Crystal record: SnW2Se4Te2 (P3m1)

SnW2Se4Te2 was derived from NbW2Se4Te2 (P3m1) by replacing Nb by Sn.

Structure relaxed by r2SCAN+rVV10 in a DFT program. Relaxed separately: rVV10.

Computing times, on virtual CPUs of a shared AMD EPYC server
Method | k-points | One run
r2SCAN+rVV10 | 11×11×2 | 2.6 min on 1 CPU
rVV10 | 11×11×2 | 93 s on 1 CPU
r2SCAN | 11×11×2 | 96 s on 1 CPU
HSE06 | 10×10×2 | 3.4 min on 8 CPUs
One run is the wall time to compute the 9-atom cell from scratch, at fixed geometry with those k-points, plus any analysis of its bands, orbitals and charges, which differs between methods.

A machine-learned potential finds that this structure, once disturbed, distorts and gains at least 28 meV per atom. The density of states is a broadened average over interpolated bands, and can be 20% or more from the value at the Fermi level itself.

The crystal is trigonal (P3m1). Its primitive cell in POSCAR format:
SnW2Se4Te2
1.0
3.3286 0 0
-1.6643 2.8826 0
0 0 22.4616
Se Sn Te W
4 1 2 2
Direct
0 0 0.5836
0 0 0.731
0.3333 0.6667 0.292
0.3333 0.6667 0.4394
0 0 0.0033
0.3333 0.6667 0.1208
0.3333 0.6667 0.8862
0 0 0.3656
0.3333 0.6667 0.6572

Property | r2SCAN+rVV10 | rVV10
Formation energy (eV/atom) | −0.322 | −0.238
Volume per atom (Å³) | 23.95 | 24.92
Density of states at E_F (states/eV per atom) | 0.19 | 0.25

It has no band gap in r2SCAN+rVV10, and the states at the Fermi level are mainly Te p. It has none in HSE06 either.